Relaxed structures: CdSiO3

Films of CdSiO3 with (100) faces were cut to different thicknesses. Each has the bulk's composition, and bare surfaces. Indices refer to the conventional cell of the ordered crystal (C2/m). The in-plane lattice was held at the bulk's, and all atoms relaxed.

CdSiO3 (C2/m), relaxed in PBE (Quantum ESPRESSO):
{"group": "C2/m", "cell": {"a": 13.922, "b": 2.994, "c": 6.062, "beta": 96.54}, "sites": [["Cd", "4i", 0.1615, 0.5, 0.3017], ["O", "4i", 0.031, 0.5, 0.7451], ["O", "4i", 0.1436, 0, 0.0344], ["O", "4i", 0.1677, 0, 0.5921], ["Si", "4i", 0.0926, 0, 0.7829]]}

The (100) surface of CdSiO3 (C2/m), 6.7 Å film, relaxed in PBE (Quantum ESPRESSO):
10
Lattice="2.9935 0 0 0 6.0608 0 0 0 19.0305" pbc="T T F"
O 1.497 1.656 6.451
Si 0 1.505 7.248
O 0 0.032 7.946
O 0 2.764 8.342
Cd 1.497 4.55 8.428
Cd 0 2.253 10.603
O 1.497 4.038 10.689
O 1.497 0.71 11.085
Si 1.497 5.298 11.783
O 0 5.146 12.579

The (100) surface of CdSiO3 (C2/m), 13.5 Å film, relaxed in PBE (Quantum ESPRESSO):
20
Lattice="2.9935 0 0 0 6.0608 0 0 0 25.7639" pbc="T T F"
O 1.497 1.669 6.377
Si 0 1.498 7.171
O 0 0.005 7.822
O 0 2.746 8.279
Cd 1.497 4.522 8.29
Cd 0 2.292 10.583
O 1.497 4.058 10.592
O 1.497 0.702 10.872
Si 1.497 5.34 11.622
O 0 5.226 12.472
O 0 2.318 13.292
Si 1.497 2.203 14.142
O 1.497 0.781 14.892
O 1.497 3.486 15.172
Cd 0 5.252 15.181
Cd 1.497 3.022 17.474
O 0 4.797 17.485
O 0 1.478 17.942
Si 0 6.046 18.593
O 1.497 5.875 19.387

The (100) surface of CdSiO3 (C2/m), 20.2 Å film, relaxed in PBE (Quantum ESPRESSO):
30
Lattice="2.9935 0 0 0 6.0608 0 0 0 32.4973" pbc="T T F"
O 1.497 1.669 6.283
Si 0 1.496 7.076
O 0 0 7.722
O 0 2.743 8.186
Cd 1.497 4.516 8.183
Cd 0 2.305 10.498
O 1.497 4.068 10.491
O 1.497 0.714 10.777
Si 1.497 5.349 11.522
O 0 5.23 12.371
O 0 2.323 13.213
Si 1.497 2.193 14.065
O 1.497 0.75 14.774
Cd 0 5.221 15.041
O 1.497 3.467 15.105
O 0 4.818 17.392
Cd 1.497 3.064 17.456
O 0 1.474 17.723
Si 0 0.032 18.433
O 1.497 5.962 19.284
O 1.497 3.055 20.126
Si 0 2.936 20.976
O 0 1.511 21.72
O 0 4.217 22.006
Cd 1.497 5.98 21.999
Cd 0 3.77 24.314
O 1.497 5.542 24.311
O 1.497 2.224 24.775
Si 1.497 0.729 25.421
O 0 0.556 26.215
